Relaxed structures: VOCl

Sheets with different numbers of (001) layers were taken from layered VOCl, stacked as in the bulk. Each sheet stands free in vacuum, and its atoms and in-plane lattice relaxed.

VOCl (Pmmn), spin-polarized, relaxed in r2SCAN+D3(BJ) (VASP):
{"group": "Pmmn", "origin": 2, "cell": {"a": 3.321, "b": 3.75, "c": 7.854}, "sites": [["Cl", "2a", 0.25, 0.25, 0.6677], ["O", "2a", 0.25, 0.25, 0.0442], ["V", "2b", 0.25, 0.75, 0.1174]]}

A sheet of VOCl (Pmmn), 1 layer, spin-polarized, relaxed in r2SCAN+D3(BJ) (VASP):
6
Lattice="3.7496 0 0 0 3.3165 0 0 0 18.1344" pbc="T T F"
Cl 0 0 6.447
V 0 1.658 8.142
O 1.875 1.658 8.722
O 0 0 9.413
V 1.875 0 9.992
Cl 1.875 1.658 11.688

A sheet of VOCl (Pmmn), 2 layers, spin-polarized, relaxed in r2SCAN+D3(BJ) (VASP):
12
Lattice="3.7497 0 0 0 3.3181 0 0 0 25.9027" pbc="T T F"
Cl 0 0 6.394
V 0 1.659 8.089
O 1.875 1.659 8.666
O 0 0 9.359
V 1.875 0 9.936
Cl 1.875 1.659 11.625
Cl 0 0 14.278
V 0 1.659 15.967
O 1.875 1.659 16.543
O 0 0 17.236
V 1.875 0 17.814
Cl 1.875 1.659 19.508
